Computed properties of PbSiGe2 (Amm2)

This crystal was derived from SnSiGe2 (Amm2; itself made from Si by substitution) by replacing Sn by Pb.

r2SCAN: meta-GGA DFT (VASP), gave the structure
PET-OMat-S: machine-learned potential, relaxed for itself

Computing times, on virtual CPUs of a shared Intel Xeon server
Method | k-points | One run
r2SCAN (VASP) | 9×6×6 | 3 min on 4 CPUs
r2SCAN+rVV10 (VASP) | 9×6×6 | 3.5 min on 2 CPUs
MS1 (VASP) | 9×6×6 | 3.9 min on 4 CPUs
HSE06 (VASP) | 10×6×6 | 1.7 h on 16 CPUs
PET-OMat-S | n/a | under 1 s on 1 CPU
One run is the wall time to compute the 8-atom cell from scratch, at fixed geometry with those k-points, plus any analysis of its bands, orbitals and charges, which differs between methods. HSE06 (VASP) takes its exact exchange from every second k-point along each axis.

The density of states is a broadened average over interpolated bands, and can be 20% or more from the value at the Fermi level itself.

The crystal is orthorhombic (Amm2). Its primitive cell in fractional coordinates:
a, b, c = 4.15, 7.312, 7.312 Å; α, β, γ = 70.13°, 90°, 90°
Si 0.5 0.1448 0.6163
Si 0.5 0.6163 0.1448
Ge 0 0.6112 0.6112
Ge 0 0.255 0.7279
Ge 0 0.7279 0.255
Ge 0.5 0.2671 0.2671
Pb 0 0.1246 0.1246
Pb 0.5 0.7531 0.7531

Formation energy (eV/atom): r2SCAN gives 0.189, PET-OMat-S gives 0.205
Volume per atom (Å³): r2SCAN gives 26.09, PET-OMat-S gives 27.24
Bulk modulus (GPa): PET-OMat-S gives 49
Density of states at E_F (states/eV per atom): r2SCAN gives 0.05

It has no band gap in r2SCAN, and the states at the Fermi level are mainly Ge p and Pb p. It has none in HSE06 either.

At 0 K, PET-OMat-S finds no imaginary vibration in a supercell of 16 atoms. In r2SCAN it is unstable against its elements.